Ba2GdB16C2 (P4/mmm)

The starting structure is that of Ba2SrB18 (P4/mmm), with Sr replaced by Gd, and the B on one of its sites replaced by C.

Method
VASP relaxed the atoms and the lattice in PBE+U, with PBE PAW potentials (B, C, Ba_sv_GW, Gd), a 520 eV cutoff, Gaussian smearing of 0.1 eV, U = 6 eV on Gd f and 6×6×2 k-points along the computed cell's own vectors. The spins are collinear and spin–orbit coupling is left out, so no moment has an orbital part. An atom's moment is the part within a sphere round it, so the atoms' moments needn't add up to the cell's.

Computing times, on virtual CPUs of a shared Intel Xeon server
Method | k-points | Work | Runs | Total CPU time
PBE+U (VASP) | 6×6×2 | 1 cell of 21 atoms, relaxed | 2 | 75 min
A total includes any relaxation, mostly from another method's geometry, and further runs for band edges, spin states, other properties or references, whose cells and meshes can differ.

The PBE+U formation energy is against the pure elements, each relaxed by the same method, and has no fitted corrections. In a test on known compounds, such values lay typically 0.05 eV per atom from measured enthalpies, and over 0.18 in one case of ten. It doesn't show whether the crystal is stable against other compounds.

Results
Net spin moment of the 21-atom cell: PBE+U gives 7.26 μB
Formation energy: PBE+U gives −0.266 eV/atom
Volume: PBE+U gives 10.34 Å³ per atom

In PBE+U the state given has parallel spins, and no gap or one of under 0.1 eV. Its spins started with sizes of 7 μB on Gd. The crystal was relaxed from a start with parallel spins. No other order was tried, so the true one is left open. The relaxation kept the symmetry of the atoms and their starting spins. Any distortions of under 0.02 Å were then averaged out.

Structure
The crystal is tetragonal, P4/mmm (No. 123), with a = 4.220 Å, c = 12.196 Å. These and the sites are of the conventional cell, and the computed one has 21 atoms.

Element | Site | Position | Spin moment in PBE+U (μB)
B | 8t | 0.2000, 1/2, 0.1511 | 0.00
B | 4o | 0.2029, 1/2, 1/2 | 0.00
B | 2h | 1/2, 1/2, 0.2556 | 0.00
B | 2h | 1/2, 1/2, 0.3971 | 0.00
C | 2h | 1/2, 1/2, 0.0602 | 0.01
Ba | 2g | 0, 0, 0.3286 | 0.00
Gd | 1a | 0, 0, 0 | 6.94